KNaMnCl6 (P312)

KNaMnCl6 was derived from KLiMnCl6 (P312) by replacing Li by Na.

How was it computed?
r2SCAN: meta-GGA DFT (our DFT code), gave the structure
HSE06: hybrid DFT (our DFT code), relaxed for itself
PBEsol: plane-wave DFT (our DFT code), relaxed for itself

Computing times, on virtual CPUs of a shared AMD EPYC server
Method | k-points | One run
r2SCAN (our DFT code) | 4×4×4 | 87 s on 1 CPU
r2SCAN (GPAW) | 4×4×4 | not given
PBEsol (our DFT code) | 4×4×4 | 51 s on 1 CPU
r2SCAN+rVV10 (our DFT code) | 4×4×4 | 50 s on 1 CPU
SCAN+rVV10 (VASP) | 4×4×4 | not given
HISS (our DFT code) | 3×3×3 | 82 s on 2 CPUs
HSE06 (our DFT code) | 3×3×3 | 76 s on 2 CPUs
HSE06 (VASP) | 3×3×3 | not given
PBEsol+DMFT (w2dynamics) | 6×6×6 | not given
One run is the wall time to compute the 9-atom cell from scratch, at fixed geometry with those k-points, plus any analysis of its bands, orbitals and charges, which differs between methods. Semilocal runs correct the energies, forces and stresses of HISS (our DFT code), HSE06 (our DFT code) and HSE06 (VASP) for a coarse k-mesh, and a single run's time leaves them out. DMFT's k-points and times are for primitive cells, which can have fewer atoms, and one run covers its bands and all the iterations of its loop.

The formation energy's elemental references include antiferromagnetic fcc Mn. The HSE06 k-mesh is coarse, which can put its gap about 0.1 eV off. Bulk KNaMnCl6 was computed with parallel spins. At its relaxed geometry under PBEsol, the lower of two antiparallel starts ends within 15 meV per magnetic atom, so the true order is left open. A review of the runs doubts the band gap from PBEsol+DMFT (w2dynamics), as the run may have ended in a false, metastable or unconverged electronic or spin state.

What does the calculation predict?
Property | Method and value
Band gap (eV) | r2SCAN gives 1.69, HSE06 gives 2.43, PBEsol gives 1.69
Formation energy (eV/atom) | r2SCAN gives −1.605, HSE06 gives −1.410, PBEsol gives −1.373
Spin moment per atom (μB) | r2SCAN gives 0.33, HSE06 gives 0.33, PBEsol gives 0.33
Volume per atom (Å³) | r2SCAN gives 28.23, HSE06 gives 29.24, PBEsol gives 27.87

In r2SCAN the valence edge is mainly Cl p; the conduction edge is mainly Cl p and Mn d. Dynamical mean-field theory (PBEsol+DMFT in w2dynamics; U = 6.8 eV and J = 0.76 eV on Mn d; a static U of 4 eV on Cl p) describes the paramagnet at 600 K. Such results depend on U and J, and a gap is typically 0.6 eV off. The paramagnet is an insulator, whose states are 25% Mn d just below the gap and 68% just above. It has a gap of about 0.8 eV and unscreened d moments of up to 3.2 μB.

What is known of its stability?
At 0 K, PBEsol finds a vibration that is very soft or unstable.

Where are the atoms?
The crystal is trigonal (P312). Its primitive cell in JSON:
{"lattice_angstrom": [[6.712, 0.0, 0.0], [-3.356, 5.8128, 0.0], [0.0, 0.0, 6.5116]], "species": ["Na", "Cl", "Cl", "Cl", "Cl", "Cl", "Cl", "K", "Mn"], "fractional": [[0.3333, 0.6667, 0.5], [0.3941, 0.0528, 0.7041], [0.9472, 0.3413, 0.7041], [0.6587, 0.6059, 0.7041], [0.9472, 0.6059, 0.2959], [0.6587, 0.0528, 0.2959], [0.3941, 0.3413, 0.2959], [0.0, 0.0, 0.0], [0.6667, 0.3333, 0.5]]}